Relaxed structures: La4Al3O10

The amount of C in La4Al3O10 was varied, by putting it in place of one O atom (site 3 of 4) in cells of 34 and 17 atoms. In each cell the atoms and the lattice relaxed.

La4Al3O10 (I4/mmm), relaxed in PBEsol:
{"group": "I4/mmm", "cell": {"a": 3.761, "c": 27.6}, "sites": [["Al", "2a", 0, 0, 0], ["Al", "4e", 0, 0, 0.1375], ["La", "4e", 0, 0, 0.2966], ["La", "4e", 0, 0, 0.4319], ["O", "4c", 0, 0.5, 0], ["O", "4e", 0, 0, 0.0687], ["O", "4e", 0, 0, 0.2091], ["O", "8g", 0, 0.5, 0.1372]]}

La4Al3O10 (I4/mmm), relaxed in r2SCAN+D3(BJ)-ATM:
{"group": "I4/mmm", "cell": {"a": 3.77, "c": 27.707}, "sites": [["Al", "2a", 0, 0, 0], ["Al", "4e", 0, 0, 0.1371], ["La", "4e", 0, 0, 0.2964], ["La", "4e", 0, 0, 0.4318], ["O", "4c", 0, 0.5, 0], ["O", "4e", 0, 0, 0.0685], ["O", "4e", 0, 0, 0.208], ["O", "8g", 0, 0.5, 0.1367]]}

La4Al3O10 (I4/mmm), relaxed in HISS:
{"group": "I4/mmm", "cell": {"a": 3.758, "c": 27.621}, "sites": [["Al", "2a", 0, 0, 0], ["Al", "4e", 0, 0, 0.1371], ["La", "4e", 0, 0, 0.2963], ["La", "4e", 0, 0, 0.4318], ["O", "4c", 0, 0.5, 0], ["O", "4e", 0, 0, 0.0685], ["O", "4e", 0, 0, 0.208], ["O", "8g", 0, 0.5, 0.1367]]}

La4Al3O10 (I4/mmm), relaxed in HSE06:
{"group": "I4/mmm", "cell": {"a": 3.767, "c": 27.654}, "sites": [["Al", "2a", 0, 0, 0], ["Al", "4e", 0, 0, 0.1373], ["La", "4e", 0, 0, 0.2963], ["La", "4e", 0, 0, 0.4318], ["O", "4c", 0, 0.5, 0], ["O", "4e", 0, 0, 0.0686], ["O", "4e", 0, 0, 0.2083], ["O", "8g", 0, 0.5, 0.1369]]}

C substituting for O (site 3 of 4) in La4Al3O10 (I4/mmm), 5% C, relaxed in r2SCAN:
34
Lattice="3.7838 3.7838 0 3.7838 -3.7838 0 -1.8919 -1.8919 -14.0198" pbc="T T T"
O 1.892 -1.892 -12.163
La 0 0 -12.116
La 3.784 0 -12.114
O 1.892 1.892 -12.12
O 1.892 -3.756 -10.261
O 0.028 -1.892 -10.261
Al 1.892 -1.892 -10.273
O 3.756 -1.892 -10.261
O 1.892 -0.028 -10.261
Al 1.892 1.892 -10.145
La 0 0 -8.387
La 3.784 0 -8.386
O 1.892 -1.892 -8.076
C 1.892 1.892 -8.007
O 0 0 -5.801
O 3.784 0 -5.801
La 1.892 -1.892 -5.596
La 1.892 1.892 -5.628
O 3.76 -1.892 -3.814
Al 0 0 -3.813
O 1.892 -0.024 -3.814
Al 3.784 0 -3.816
O 5.675 0.024 -3.814
O 3.808 1.892 -3.814
La 1.892 -1.892 -1.878
O 0 0 -1.921
O 3.784 0 -1.921
La 1.892 1.892 -1.879
O 3.786 -1.894 -0.029
Al 0 0 -0.001
O 1.89 0.002 -0.029
Al 3.784 0 -0.015
O 5.677 -0.002 -0.029
O 3.782 1.894 -0.029

C substituting for O (site 3 of 4) in La4Al3O10 (I4/mmm), 5% C, relaxed in PBEsol:
34
Lattice="3.7672 3.7672 0 3.7673 -3.7673 0 -1.8836 -1.8836 -13.9206" pbc="T T T"
O 1.884 -1.884 -12.068
La 0 0 -12.02
La 3.767 0 -12.019
O 1.884 1.884 -12.025
O 1.883 -3.742 -10.18
O 0.026 -1.884 -10.18
Al 1.884 -1.884 -10.176
O 3.742 -1.883 -10.18
O 1.884 -0.026 -10.18
Al 1.884 1.884 -10.058
La 0 0 -8.319
La 3.767 0 -8.319
O 1.884 -1.884 -8.016
C 1.884 1.884 -7.942
O 0 0 -5.787
O 3.767 0 -5.788
La 1.884 -1.884 -5.57
La 1.884 1.884 -5.577
O 3.742 -1.883 -3.799
Al 0 0 -3.799
O 1.884 -0.025 -3.799
Al 3.767 0 -3.802
O 5.651 0.025 -3.799
O 3.792 1.883 -3.799
La 1.884 -1.884 -1.866
O 0 0 -1.913
O 3.767 0 -1.913
La 1.884 1.884 -1.863
O 3.77 -1.885 -0.03
Al 0 0 0.001
O 1.882 0.002 -0.03
Al 3.767 0 -0.012
O 5.653 -0.002 -0.03
O 3.765 1.885 -0.03

C substituting for O (site 3 of 4) in La4Al3O10 (I4/mmm), 5% C, relaxed in r2SCAN+D3(BJ)-ATM:
34
Lattice="3.7755 3.7755 0 3.7755 -3.7755 0 -1.8877 -1.8877 -13.9855" pbc="T T T"
O 1.888 -1.888 -12.132
La 0 0 -12.086
La 3.775 0 -12.085
O 1.888 1.888 -12.09
O 1.888 -3.749 -10.235
O 0.027 -1.888 -10.235
Al 1.888 -1.888 -10.244
O 3.749 -1.888 -10.235
O 1.888 -0.027 -10.235
Al 1.888 1.888 -10.119
La 0 0 -8.365
La 3.775 0 -8.365
O 1.888 -1.888 -8.059
C 1.888 1.888 -7.986
O 0 0 -5.79
O 3.775 0 -5.79
La 1.888 -1.888 -5.586
La 1.888 1.888 -5.614
O 3.751 -1.887 -3.806
Al 0 0 -3.805
O 1.888 -0.024 -3.806
Al 3.775 0 -3.807
O 5.663 0.024 -3.806
O 3.8 1.887 -3.806
La 1.888 -1.888 -1.874
O 0 0 -1.916
O 3.775 0 -1.916
La 1.888 1.888 -1.875
O 3.778 -1.889 -0.029
Al 0 0 -0.001
O 1.886 0.002 -0.029
Al 3.775 0 -0.014
O 5.665 -0.002 -0.029
O 3.773 1.889 -0.029

C substituting for O (site 3 of 4) in La4Al3O10 (I4/mmm), 5% C, relaxed in HSE06:
34
Lattice="3.7732 3.7732 0 3.7732 -3.7732 0 -1.8866 -1.8866 -13.9738" pbc="T T T"
O 1.887 -1.887 -12.123
La 0 0 -12.074
La 3.773 0 -12.072
O 1.887 1.887 -12.079
O 1.886 -3.745 -10.227
O 0.029 -1.887 -10.227
Al 1.887 -1.887 -10.236
O 3.745 -1.886 -10.227
O 1.887 -0.029 -10.227
Al 1.887 1.887 -10.102
La 0 0 -8.362
La 3.773 0 -8.361
O 1.887 -1.887 -8.043
C 1.887 1.887 -7.978
O 0 0 -5.786
O 3.773 0 -5.787
La 1.887 -1.887 -5.568
La 1.887 1.887 -5.611
O 3.748 -1.886 -3.804
Al 0 0 -3.804
O 1.887 -0.025 -3.804
Al 3.773 0 -3.807
O 5.659 0.025 -3.804
O 3.798 1.886 -3.804
La 1.887 -1.887 -1.87
O 0 0 -1.916
O 3.773 0 -1.916
La 1.887 1.887 -1.871
O 3.775 -1.888 -0.031
Al 0 0 -0.001
O 1.885 0.002 -0.031
Al 3.773 0 -0.015
O 5.662 -0.002 -0.031
O 3.771 1.888 -0.031

C substituting for O (site 3 of 4) in La4Al3O10 (I4/mmm), 10% C, relaxed in r2SCAN:
17
Lattice="0 -3.7817 0 -3.7817 0 0 1.8908 -1.8908 -14.1764" pbc="T T T"
O -1.891 -1.891 -12.308
La 0 -3.782 -12.24
O -1.891 -3.782 -10.433
Al -1.891 -1.891 -10.359
O 0 -1.891 -10.433
La 0 -3.782 -8.472
C -1.891 -1.891 -8.166
O 0 -3.782 -5.839
La -1.891 -1.891 -5.593
O -1.891 -3.782 -3.84
Al 0 -3.782 -3.819
O 0 -1.891 -3.84
O 0 -3.782 -1.936
La -1.891 -1.891 -1.854
O -1.891 -3.782 -0.049
Al 0 -3.782 -0.004
O 0 -1.891 -0.049

C substituting for O (site 3 of 4) in La4Al3O10 (I4/mmm), 10% C, relaxed in PBEsol:
17
Lattice="0 -3.7645 0 -3.7645 0 0 1.8822 -1.8822 -14.0742" pbc="T T T"
O -1.882 -1.882 -12.209
La 0 -3.764 -12.141
O -1.882 -3.764 -10.348
Al -1.882 -1.882 -10.263
O 0 -1.882 -10.348
La 0 -3.764 -8.401
C -1.882 -1.882 -8.094
O 0 -3.764 -5.827
La -1.882 -1.882 -5.557
O -1.882 -3.764 -3.825
Al 0 -3.764 -3.806
O 0 -1.882 -3.825
O 0 -3.764 -1.928
La -1.882 -1.882 -1.841
O -1.882 -3.764 -0.05
O 0 -1.882 -0.05
Al 0 -3.764 -0.003

C substituting for O (site 3 of 4) in La4Al3O10 (I4/mmm), 10% C, relaxed in r2SCAN+D3(BJ)-ATM:
17
Lattice="0 -3.7732 0 -3.7732 0 0 1.8866 -1.8866 -14.1407" pbc="T T T"
O -1.887 -1.887 -12.275
La 0 -3.773 -12.21
O -1.887 -3.773 -10.405
O 0 -1.887 -10.405
Al -1.887 -1.887 -10.331
La 0 -3.773 -8.451
C -1.887 -1.887 -8.144
O 0 -3.773 -5.827
La -1.887 -1.887 -5.582
O -1.887 -3.773 -3.83
Al 0 -3.773 -3.811
O 0 -1.887 -3.83
O 0 -3.773 -1.931
La -1.887 -1.887 -1.852
O -1.887 -3.773 -0.048
Al 0 -3.773 -0.004
O 0 -1.887 -0.048

C substituting for O (site 3 of 4) in La4Al3O10 (I4/mmm), 10% C, relaxed in HISS:
17
Lattice="0 -3.7635 0 -3.7635 0 0 1.8817 -1.8817 -14.1037" pbc="T T T"
La 0 -3.763 -12.175
O -1.882 -1.882 -12.246
O -1.882 -3.763 -10.38
O 0 -1.882 -10.38
Al -1.882 -1.882 -10.303
La 0 -3.763 -8.434
C -1.882 -1.882 -8.129
O 0 -3.763 -5.807
La -1.882 -1.882 -5.56
O -1.882 -3.763 -3.821
Al 0 -3.763 -3.798
O 0 -1.882 -3.821
O 0 -3.763 -1.927
La -1.882 -1.882 -1.842
O -1.882 -3.763 -0.05
Al 0 -3.763 -0.003
O 0 -1.882 -0.05

C substituting for O (site 3 of 4) in La4Al3O10 (I4/mmm), 10% C, relaxed in HSE06:
17
Lattice="0 -3.7711 0 -3.7711 0 0 1.8856 -1.8856 -14.1312" pbc="T T T"
O -1.886 -1.886 -12.268
La 0 -3.771 -12.192
O -1.886 -3.771 -10.4
O 0 -1.886 -10.4
Al -1.886 -1.886 -10.318
La 0 -3.771 -8.441
C -1.886 -1.886 -8.141
O 0 -3.771 -5.828
La -1.886 -1.886 -5.569
O -1.886 -3.771 -3.834
Al 0 -3.771 -3.81
O 0 -1.886 -3.834
O 0 -3.771 -1.933
La -1.886 -1.886 -1.841
O -1.886 -3.771 -0.053
O 0 -1.886 -0.053
Al 0 -3.771 -0.003
